Relaxed structures: LaNiLi

A uniaxial stress strained LaNiLi along [0001]. Positive strain is tensile. Indices refer to the conventional cell of the ordered crystal (P-62m). The atoms and the rest of the lattice relaxed, so that the only stress is the imposed one.

LaNiLi (P-62m), -1.2% uniaxial strain along [0001], relaxed in PBE (VASP):
{"group": "P-62m", "cell": {"a": 7.324, "c": 4.016}, "sites": [["La", "3f", 0, 0.5882, 0], ["Li", "3g", 0, 0.2265, 0.5], ["Ni", "1a", 0, 0, 0], ["Ni", "2d", "1/3", "2/3", 0.5]]}

LaNiLi (P-62m), -2.4% uniaxial strain along [0001], relaxed in PBE (VASP):
{"group": "P-62m", "cell": {"a": 7.359, "c": 3.967}, "sites": [["La", "3f", 0, 0.5886, 0], ["Li", "3g", 0, 0.2266, 0.5], ["Ni", "1a", 0, 0, 0], ["Ni", "2d", "1/3", "2/3", 0.5]]}

LaNiLi (P-62m), -3.6% uniaxial strain along [0001], relaxed in PBE (VASP):
{"group": "P-62m", "cell": {"a": 7.395, "c": 3.918}, "sites": [["La", "3f", 0, 0.589, 0], ["Li", "3g", 0, 0.2267, 0.5], ["Ni", "1a", 0, 0, 0], ["Ni", "2d", "1/3", "2/3", 0.5]]}

LaNiLi (P-62m), -3.6% uniaxial strain along [0001], other dimensions held, relaxed in PBE (VASP):
{"group": "P-62m", "cell": {"a": 7.289, "c": 3.918}, "sites": [["La", "3f", 0, 0.589, 0], ["Li", "3g", 0, 0.2274, 0.5], ["Ni", "1a", 0, 0, 0], ["Ni", "2d", "1/3", "2/3", 0.5]]}
